Relaxed structures: Al

The amount of Ir in Al was varied, by putting it in place of one Al atom in cells of 64, 32 and 16 atoms. In each cell the atoms and the lattice relaxed.

Al (I4/mmm), relaxed in PBEsol (our DFT code):
{"group": "I4/mmm", "cell": {"a": 2.829, "c": 4.041}, "sites": [["Al", "2a", 0, 0, 0]]}

Al (I4/mmm), relaxed in HSE12 (our DFT code):
{"group": "I4/mmm", "cell": {"a": 2.84, "c": 4.018}, "sites": [["Al", "2a", 0, 0, 0]]}

Ir substituting for Al in Al (I4/mmm), 1.56% Ir, relaxed in PBEsol (our DFT code):
{"group": "Fmmm", "cell": {"a": 11.308, "b": 16.048, "c": 22.603}, "sites": [["Al", "4b", 0, 0, 0.5], ["Al", "8c", 0, 0.25, 0.25], ["Al", "8d", 0.25, 0, 0.25], ["Al", "8e", 0.25, 0.25, 0], ["Al", "8f", 0.25, 0.25, 0.25], ["Al", "8g", 0.2441, 0, 0], ["Al", "8h", 0, 0.2469, 0.5], ["Al", "8i", 0, 0, 0.1218], ["Al", "8i", 0, 0, 0.2497], ["Al", "8i", 0, 0, 0.375], ["Al", "16j", 0.25, 0.25, 0.1246], ["Al", "16m", 0, 0.2488, 0.1234], ["Al", "16n", 0.2486, 0, 0.3741], ["Al", "32p", 0.1221, 0.1224, 0.0606], ["Al", "32p", 0.1244, 0.1244, 0.1861], ["Al", "32p", 0.1247, 0.1256, 0.3124], ["Al", "32p", 0.1275, 0.1241, 0.4377], ["Ir", "4a", 0, 0, 0]]}

Ir substituting for Al in Al (I4/mmm), 1.56% Ir, relaxed in r2SCAN (our DFT code):
{"group": "Fmmm", "cell": {"a": 11.253, "b": 15.965, "c": 22.521}, "sites": [["Al", "4b", 0, 0, 0.5], ["Al", "8c", 0, 0.25, 0.25], ["Al", "8d", 0.25, 0, 0.25], ["Al", "8e", 0.25, 0.25, 0], ["Al", "8f", 0.25, 0.25, 0.25], ["Al", "8g", 0.2447, 0, 0], ["Al", "8h", 0, 0.247, 0.5], ["Al", "8i", 0, 0, 0.1221], ["Al", "8i", 0, 0, 0.2497], ["Al", "8i", 0, 0, 0.375], ["Al", "16j", 0.25, 0.25, 0.1246], ["Al", "16m", 0, 0.2489, 0.1235], ["Al", "16n", 0.2486, 0, 0.3742], ["Al", "32p", 0.1224, 0.1228, 0.0608], ["Al", "32p", 0.1245, 0.1245, 0.1862], ["Al", "32p", 0.1247, 0.1256, 0.3124], ["Al", "32p", 0.1272, 0.1241, 0.4377], ["Ir", "4a", 0, 0, 0]]}

Ir substituting for Al in Al (I4/mmm), 1.56% Ir, relaxed in HSE06 (our DFT code):
{"group": "Fmmm", "cell": {"a": 11.33, "b": 16.099, "c": 22.616}, "sites": [["Al", "4b", 0, 0, 0.5], ["Al", "8c", 0, 0.25, 0.25], ["Al", "8d", 0.25, 0, 0.25], ["Al", "8e", 0.25, 0.25, 0], ["Al", "8f", 0.25, 0.25, 0.25], ["Al", "8g", 0.2436, 0, 0], ["Al", "8h", 0, 0.2468, 0.5], ["Al", "8i", 0, 0, 0.1216], ["Al", "8i", 0, 0, 0.2498], ["Al", "8i", 0, 0, 0.375], ["Al", "16j", 0.25, 0.25, 0.1247], ["Al", "16m", 0, 0.2485, 0.1233], ["Al", "16n", 0.2485, 0, 0.374], ["Al", "32p", 0.1219, 0.1222, 0.0605], ["Al", "32p", 0.1243, 0.1243, 0.186], ["Al", "32p", 0.1246, 0.1258, 0.3124], ["Al", "32p", 0.1278, 0.1241, 0.4378], ["Ir", "4a", 0, 0, 0]]}

Ir substituting for Al in Al (I4/mmm), 3.12% Ir, relaxed in PBEsol (our DFT code):
{"group": "I4/mmm", "cell": {"a": 11.282, "c": 7.979}, "sites": [["Al", "2b", 0, 0, 0.5], ["Al", "4c", 0, 0.5, 0], ["Al", "8h", 0.2476, 0.2476, 0.5], ["Al", "8i", 0, 0.2466, 0], ["Al", "8j", 0, 0.2466, 0.5], ["Al", "16k", 0.1262, 0.3738, 0.25], ["Al", "16m", 0.1226, 0.1226, 0.243], ["Ir", "2a", 0, 0, 0]]}

Ir substituting for Al in Al (I4/mmm), 3.12% Ir, relaxed in r2SCAN (our DFT code):
{"group": "I4/mmm", "cell": {"a": 11.249, "c": 7.931}, "sites": [["Al", "2b", 0, 0, 0.5], ["Al", "4c", 0, 0.5, 0], ["Al", "8h", 0.2476, 0.2476, 0.5], ["Al", "8i", 0, 0.2472, 0], ["Al", "8j", 0, 0.2466, 0.5], ["Al", "16k", 0.1262, 0.3738, 0.25], ["Al", "16m", 0.1228, 0.1228, 0.2433], ["Ir", "2a", 0, 0, 0]]}

Ir substituting for Al in Al (I4/mmm), 3.12% Ir, relaxed in HSE06 (our DFT code):
{"group": "I4/mmm", "cell": {"a": 11.313, "c": 7.976}, "sites": [["Al", "2b", 0, 0, 0.5], ["Al", "4c", 0, 0.5, 0], ["Al", "8h", 0.2476, 0.2476, 0.5], ["Al", "8i", 0, 0.2466, 0], ["Al", "8j", 0, 0.2461, 0.5], ["Al", "16k", 0.1264, 0.3736, 0.25], ["Al", "16m", 0.1223, 0.1223, 0.2423], ["Ir", "2a", 0, 0, 0]]}

Ir substituting for Al in Al (I4/mmm), 6.25% Ir, relaxed in PBEsol (our DFT code):
{"group": "Im-3m", "cell": {"a": 7.935}, "sites": [["Al", "6b", 0, 0, 0.5], ["Al", "24h", 0, 0.2473, 0.2473], ["Ir", "2a", 0, 0, 0]]}

Ir substituting for Al in Al (I4/mmm), 6.25% Ir, relaxed in LDA (Quantum ESPRESSO):
{"group": "Im-3m", "cell": {"a": 7.862}, "sites": [["Al", "6b", 0, 0, 0.5], ["Al", "24h", 0, 0.2474, 0.2474], ["Ir", "2a", 0, 0, 0]]}

Ir substituting for Al in Al (I4/mmm), 6.25% Ir, relaxed in r2SCAN (our DFT code):
{"group": "Im-3m", "cell": {"a": 7.907}, "sites": [["Al", "6b", 0, 0, 0.5], ["Al", "24h", 0, 0.2478, 0.2478], ["Ir", "2a", 0, 0, 0]]}

Ir substituting for Al in Al (I4/mmm), 6.25% Ir, relaxed in HSE12 (our DFT code):
{"group": "Im-3m", "cell": {"a": 7.929}, "sites": [["Al", "6b", 0, 0, 0.5], ["Al", "24h", 0, 0.2474, 0.2474], ["Ir", "2a", 0, 0, 0]]}

Ir substituting for Al in Al (I4/mmm), 6.25% Ir, relaxed in HSE06 (our DFT code):
{"group": "Im-3m", "cell": {"a": 7.943}, "sites": [["Al", "6b", 0, 0, 0.5], ["Al", "24h", 0, 0.2473, 0.2473], ["Ir", "2a", 0, 0, 0]]}
